Relaxed structures: BaCa

In BaCa, one Ca atom in 16 was replaced by Sr or Y. All runs used one cell of 32 atoms, in which the atoms and the lattice relaxed.

BaCa (R-3m), relaxed in r2SCAN (our DFT code):
{"group": "R-3m", "cell": {"a": 4.183, "c": 20.933}, "sites": [["Ba", "3a", 0, 0, 0], ["Ca", "3b", 0, 0, 0.5]]}

BaCa (R-3m), relaxed in PBEsol (our DFT code):
{"group": "R-3m", "cell": {"a": 4.067, "c": 20.253}, "sites": [["Ba", "3a", 0, 0, 0], ["Ca", "3b", 0, 0, 0.5]]}

BaCa (R-3m), relaxed in HSE06 (our DFT code):
{"group": "R-3m", "cell": {"a": 4.244, "c": 20.941}, "sites": [["Ba", "3a", 0, 0, 0], ["Ca", "3b", 0, 0, 0.5]]}

BaCa (R-3m), relaxed in rev-vdW-DF2 (CP2K):
{"group": "R-3m", "cell": {"a": 4.149, "c": 20.494}, "sites": [["Ba", "3a", 0, 0, 0], ["Ca", "3b", 0, 0, 0.5]]}

Sr substituting for Ca in BaCa (R-3m), 1 in 16, relaxed in r2SCAN (our DFT code):
{"group": "R-3m", "cell": {"a": 16.787, "c": 20.992}, "sites": [["Ba", "3a", 0, 0, 0], ["Ba", "9e", 0, 0.5, 0], ["Ba", "18f", 0, 0.2493, 0], ["Ba", "18h", 0.0843, 0.1686, 0.6687], ["Ca", "9d", 0, 0.5, 0.5], ["Ca", "18g", 0, 0.2534, 0.5], ["Ca", "18h", 0.0831, 0.1663, 0.1662], ["Sr", "3b", 0, 0, 0.5]]}

Sr substituting for Ca in BaCa (R-3m), 1 in 16, relaxed in PBEsol (our DFT code):
{"group": "R-3m", "cell": {"a": 16.316, "c": 20.31}, "sites": [["Ba", "3a", 0, 0, 0], ["Ba", "9e", 0, 0.5, 0], ["Ba", "18f", 0, 0.2493, 0], ["Ba", "18h", 0.0842, 0.1684, 0.6685], ["Ca", "9d", 0, 0.5, 0.5], ["Ca", "18g", 0, 0.2528, 0.5], ["Ca", "18h", 0.0831, 0.1663, 0.1663], ["Sr", "3b", 0, 0, 0.5]]}

Sr substituting for Ca in BaCa (R-3m), 1 in 16, relaxed in HSE06 (our DFT code):
{"group": "R-3m", "cell": {"a": 17.028, "c": 21.001}, "sites": [["Ba", "3a", 0, 0, 0], ["Ba", "9e", 0, 0.5, 0], ["Ba", "18f", 0, 0.2494, 0], ["Ba", "18h", 0.0842, 0.1684, 0.6687], ["Ca", "9d", 0, 0.5, 0.5], ["Ca", "18g", 0, 0.2533, 0.5], ["Ca", "18h", 0.0833, 0.1666, 0.1662], ["Sr", "3b", 0, 0, 0.5]]}

Sr substituting for Ca in BaCa (R-3m), 1 in 16, relaxed in rev-vdW-DF2 (CP2K):
{"group": "R-3m", "cell": {"a": 16.645, "c": 20.558}, "sites": [["Ba", "3a", 0, 0, 0], ["Ba", "9e", 0, 0.5, 0], ["Ba", "18f", 0, 0.2494, 0], ["Ba", "18h", 0.0842, 0.1683, 0.6686], ["Ca", "9d", 0, 0.5, 0.5], ["Ca", "18g", 0, 0.2528, 0.5], ["Ca", "18h", 0.0832, 0.1664, 0.1663], ["Sr", "3b", 0, 0, 0.5]]}

Y substituting for Ca in BaCa (R-3m), 1 in 16, relaxed in r2SCAN (our DFT code):
{"group": "R-3m", "cell": {"a": 16.668, "c": 20.833}, "sites": [["Ba", "3a", 0, 0, 0], ["Ba", "9e", 0, 0.5, 0], ["Ba", "18f", 0, 0.2505, 0], ["Ba", "18h", 0.0819, 0.1638, 0.6635], ["Ca", "9d", 0, 0.5, 0.5], ["Ca", "18g", 0, 0.2455, 0.5], ["Ca", "18h", 0.0833, 0.1666, 0.1672], ["Y", "3b", 0, 0, 0.5]]}

Y substituting for Ca in BaCa (R-3m), 1 in 16, relaxed in PBEsol (our DFT code):
{"group": "R-3m", "cell": {"a": 16.194, "c": 20.148}, "sites": [["Ba", "3a", 0, 0, 0], ["Ba", "9e", 0, 0.5, 0], ["Ba", "18f", 0, 0.2507, 0], ["Ba", "18h", 0.082, 0.164, 0.6636], ["Ca", "9d", 0, 0.5, 0.5], ["Ca", "18g", 0, 0.2451, 0.5], ["Ca", "18h", 0.0833, 0.1666, 0.1673], ["Y", "3b", 0, 0, 0.5]]}

Y substituting for Ca in BaCa (R-3m), 1 in 16, relaxed in HSE06 (our DFT code):
{"group": "R-3m", "cell": {"a": 16.915, "c": 20.836}, "sites": [["Ba", "3a", 0, 0, 0], ["Ba", "9e", 0, 0.5, 0], ["Ba", "18f", 0, 0.2505, 0], ["Ba", "18h", 0.0821, 0.1642, 0.6639], ["Ca", "9d", 0, 0.5, 0.5], ["Ca", "18g", 0, 0.2445, 0.5], ["Ca", "18h", 0.0834, 0.1667, 0.1671], ["Y", "3b", 0, 0, 0.5]]}

Y substituting for Ca in BaCa (R-3m), 1 in 16, relaxed in rev-vdW-DF2 (CP2K):
{"group": "R-3m", "cell": {"a": 16.523, "c": 20.392}, "sites": [["Ba", "3a", 0, 0, 0], ["Ba", "9e", 0, 0.5, 0], ["Ba", "18f", 0, 0.2506, 0], ["Ba", "18h", 0.0821, 0.1643, 0.6637], ["Ca", "9d", 0, 0.5, 0.5], ["Ca", "18g", 0, 0.2451, 0.5], ["Ca", "18h", 0.0833, 0.1667, 0.1672], ["Y", "3b", 0, 0, 0.5]]}
